Trigonal NaRb2TlBr6 from first principles

NaRb2TlBr6 was derived from CsRb2TlCl6 (R3) by replacing Cs by Na, then replacing Cl by Br.

How was it computed?
The geometry is from r2SCAN (500 eV cutoff) under symmetry constraints. Single-point runs followed with the hybrid HSE06.

Computing times, on virtual CPUs of a shared AMD EPYC server
Method | k-points | One run
r2SCAN | 5×5×5 | 61 s on 1 CPU
r2SCAN+rVV10 | 5×5×5 | 43 s on 1 CPU
HSE06 | 3×3×3 | 43 s on 2 CPUs
DD-PBE0 | 3×3×3 | 42 s on 2 CPUs
One run is the wall time to compute the 10-atom cell from scratch, at fixed geometry with those k-points, plus any analysis of its bands, orbitals and charges, which differs between methods. One run of DD-PBE0 leaves out the run for its permittivity.

Spin-orbit coupling is left out of the properties listed below, though the crystal holds Tl. The formation energy's elemental references include the Br2 molecule.

Where are the atoms?
The crystal is trigonal (R-3). Its primitive cell in JSON:
{"lattice_angstrom": [[4.0089, 2.3146, 6.2176], [-4.0089, 2.3146, 6.2176], [0.0, -4.6291, 6.2176]], "species": ["Br", "Br", "Br", "Br", "Br", "Br", "Rb", "Rb", "Na", "Tl"], "fractional": [[0.1852, 0.7301, 0.3215], [0.7301, 0.3215, 0.1852], [0.3215, 0.1852, 0.7301], [0.2629, 0.6714, 0.8078], [0.6714, 0.8078, 0.2629], [0.8078, 0.2629, 0.6714], [0.7447, 0.7447, 0.7447], [0.2483, 0.2483, 0.2483], [0.9965, 0.9965, 0.9965], [0.4965, 0.4965, 0.4965]]}

What is known of its stability?
At 0 K, r2SCAN finds no imaginary vibration at the zone centre, though PBEsol in a DFT program finds it unstable against strain.

What does the calculation predict?
Property | r2SCAN | HSE06
Band gap (eV) | 1.65 | 2.22
Formation energy (eV/atom) | −1.529 | n/a
Volume per atom (Å³) | 34.62 | n/a
Harmonic-mean electron mass (m_e) | 0.516 | n/a

In r2SCAN the valence edge is mainly Br p; the conduction edge is mainly Br p and Tl s. The hybrid DD-PBE0 in a DFT program disagrees on the band gap, giving 3.22 eV.